Eu3GaP3 (Cmce)

The starting structure is Materials Project mp-1194348.

Method
VASP relaxed the atoms and the lattice in PBE+U, with PBE PAW potentials (P, Ga_d, Eu), a 520 eV cutoff, Gaussian smearing of 0.1 eV, U = 6 eV on Eu f and 5×5×2 k-points along the computed cell's own vectors. The spins are collinear and spin–orbit coupling is left out, so no moment has an orbital part. An atom's moment is the part within a sphere round it, so the atoms' moments needn't add up to the cell's. In a test, a search of spin orders like the one below ended with antiparallel spins for three in four known antiferromagnets, and with parallel ones for seven in eight ferromagnets.

Computing times, on virtual CPUs of a shared Intel Xeon server
Method | k-points | Work | Runs | Total CPU time
PBE+U (VASP) | 5×5×2 | 1 cell of 28 atoms, relaxed | 5 | 120 h
A total includes any relaxation, mostly from another method's geometry, and further runs for band edges, spin states, other properties or references, whose cells and meshes can differ.

The PBE+U formation energy is against the pure elements, each relaxed by the same method, and has no fitted corrections. In a test on known compounds, such values lay typically 0.05 eV per atom from measured enthalpies, and over 0.18 in one case of ten. It doesn't show whether the crystal is stable against other compounds.

Structure
The crystal is orthorhombic, Cmce (No. 64), with a = 18.652 Å, b = 6.363 Å, c = 12.329 Å. These and the sites are of the conventional cell, and the computed one has 28 atoms.

Element | Site | Position | Spin moment in PBE+U (μB)
P | 8f | 0, 0.2916, 0.3965 | −0.04
P | 16g | 0.1598, 0.2096, 0.1211 | −0.06
Ga | 8d | 0.0866, 0, 0 | 0.00
Eu | 8f | 0, 0.3225, 0.1486 | 6.72
Eu | 16g | 0.3233, 0.1904, 0.1312 | 6.73

Results
Property | Method and value
Net spin moment of the 28-atom cell | PBE+U gives 84.00 μB
Formation energy | PBE+U gives −1.006 eV/atom
Volume | PBE+U gives 26.13 Å³ per atom

In PBE+U the state given has parallel spins, and no gap or one of under 0.1 eV. Its spins started with sizes of 7 μB on Eu. The crystal was first relaxed from a start with parallel spins, and two other patterns of signs were then tried at that geometry. The first state is the one given. The nearest other had antiparallel spins that don't cancel, with a net moment of 70.00 μB for this cell, and lay within 1 meV per atom of Eu of it, above or below. So small a difference leaves the true order open. The relaxation kept the symmetry of the atoms and their starting spins. Any distortions of under 0.02 Å were then averaged out.

Experiment
The measured lattice constant a is 18.5434 Å (Crystallography Open Database entry 8103906, 1996), while PBE+U gives 18.652 Å. The measured lattice constant b is 6.3349 Å (Crystallography Open Database entry 8103906, 1996), while PBE+U gives 6.363 Å. The measured lattice constant c is 12.276 Å (Crystallography Open Database entry 8103906, 1996), while PBE+U gives 12.329 Å.